Relaxed structures: GdS

In GdS, every Gd atom was replaced by Mn, Y, In or La. Each began in the structure of GdS, and the atoms and the lattice relaxed within its symmetry.

InS (Fm-3m), unstable to distortion according to a learned potential, relaxed in PBEsol (VASP):
{"group": "Fm-3m", "cell": {"a": 5.588}, "sites": [["In", "4a", 0, 0, 0], ["S", "4b", 0, 0, 0.5]]}

InS (Fm-3m), held on the lattice of GdS, relaxed in PBEsol (VASP):
{"group": "Fm-3m", "cell": {"a": 5.521}, "sites": [["In", "4a", 0, 0, 0], ["S", "4b", 0, 0, 0.5]]}
